Crystal record: Eu2Fe4AsP3 (Amm2)

This crystal was derived from EuPd2P2 (I4/mmm) by replacing 25% of the P by As in an ordered pattern, then replacing Pd by Fe.

Method
The DFT code relaxed the cell in PBEsol, with the DFT code's soft PAW datasets, plane waves to 420 eV, Gaussian smearing of 0.1 eV. A copy was also relaxed with the hybrid HSEsol.

Computing times, on virtual CPUs of a shared AMD EPYC server
Method | k-points | One run
PBEsol | 6×6×5 | 1.8 min on 1 CPU
HSEsol | 6×6×5 | 2.1 min on 12 CPUs
One run is the wall time to compute the 10-atom cell from scratch, at fixed geometry with those k-points, plus any analysis of its bands, orbitals and charges, which differs between methods.

The formation energy's elemental references include orthorhombic P. PBEsol: Without U the 4f levels lie too near the Fermi level. HSEsol: An open 4f shell can settle in one of several states, which need not be the lowest. HSEsol tends to make a metal's bands too wide and its moments too large, so a GGA is often nearer to measurement. HSEsol is HSE06's screened hybrid on PBEsol in place of PBE. Bulk Eu2Fe4AsP3 was computed with parallel spins. At its relaxed geometry under PBEsol, the lower of two antiparallel starts ends within 15 meV per magnetic atom, so the true order is left open.

Structure
The crystal is orthorhombic (Amm2). Its primitive cell in extended XYZ format, in Å:
10
Lattice="-1.9091 -1.9091 -5.046 1.9091 1.9091 -5.046 3.8205 -3.8205 0" pbc="T T T"
As 1.91 -1.91 -1.33
P 0 0 -6.505
P 0 0 -3.621
P 1.91 -1.91 -8.623
Fe 1.915 -3.846 -2.555
Fe 1.906 0.025 -2.555
Fe 3.846 -1.915 -2.555
Fe -0.025 -1.906 -2.555
Eu 0 0 -10.081
Eu 1.91 -1.91 -5.031

Properties
Formation energy (eV/atom): PBEsol gives −0.956
Spin moment per atom (μB): PBEsol gives 1.37, HSEsol gives 1.38
Volume per atom (Å³): PBEsol gives 14.72, HSEsol gives 15.12
Bulk modulus (GPa): PBEsol gives 107

It has no band gap in PBEsol, and the states at the Fermi level are mainly Eu f and Fe d. It has none in HSEsol either. r2SCAN in a DFT program has no result, as it relaxes the crystal to another structure. The hybrid HSE06 in a DFT program has no result, as its electronic state failed the program's own checks.

Stability
At 0 K, PBEsol finds no imaginary vibration at the zone centre.